Monoclinic In2BiSbSe4 from first principles

This crystal was derived from In2BiSbTe4 (P2/m) by replacing Te by Se.

Method
The DFT code relaxed the cell in r2SCAN, with the DFT code's soft PAW datasets, plane waves to 500 eV, Gaussian smearing of 0.02 eV. A copy was also relaxed with the hybrid HSE06, PBEsol and r2SCAN+SOC.

Computing times, on virtual CPUs of a shared AMD EPYC server
Method | k-points | One run
r2SCAN | 4×6×3 | 63 s on 1 CPU
PBEsol | 4×6×3 | 41 s on 1 CPU
r2SCAN+SOC | 4×6×3 | 74 s on 2 CPUs
HISS | 2×4×2 | 85 s on 1 CPU
HSE06 | 2×4×2 | 63 s on 1 CPU
One run is the wall time to compute the 8-atom cell from scratch, at fixed geometry with those k-points, plus any analysis of its bands, orbitals and charges, which differs between methods. Semilocal runs correct the energies, forces and stresses of HISS and HSE06 for a coarse k-mesh, and a single run's time leaves them out.

Structure
The crystal is monoclinic (P2/m). Its primitive cell in extended XYZ format, in Å:
8
Lattice="7.3476 0 -0.0007 0 4.2374 0 -2.4444 0 7.1723" pbc="T T T"
In -1.222 2.119 3.586
In 2.452 0 3.586
Sb 3.674 2.119 0
Se 0.033 0 5.522
Se 4.87 0 1.65
Se 1.258 2.119 1.67
Se 3.645 2.119 5.501
Bi 0 0 0

In has 6 Se at 3.10 to 3.13 Å; Bi has 6 Se at 2.98 Å; Sb has 6 Se at 2.94 Å.

Stability
At 0 K, r2SCAN finds it unstable, with imaginary vibration at the zone centre (down to 46i cm⁻¹), though PBEsol finds no imaginary vibration at the zone centre.

Properties
Property | Method and value
Formation energy (eV/atom) | r2SCAN gives −0.372, HSE06 gives −0.329, PBEsol gives −0.338, r2SCAN+SOC gives −0.355
Volume per atom (Å³) | r2SCAN gives 27.91, HSE06 gives 27.86, PBEsol gives 26.75, r2SCAN+SOC gives 27.29
Bulk modulus (GPa) | PBEsol gives 45
Shear modulus (GPa) | PBEsol gives 23
Debye temperature from elasticity (K) | PBEsol gives 206
Highest TO phonon at Γ (cm⁻¹) | r2SCAN gives 137, PBEsol gives 136

It has no band gap in r2SCAN. It has none in HISS or HSE06 either.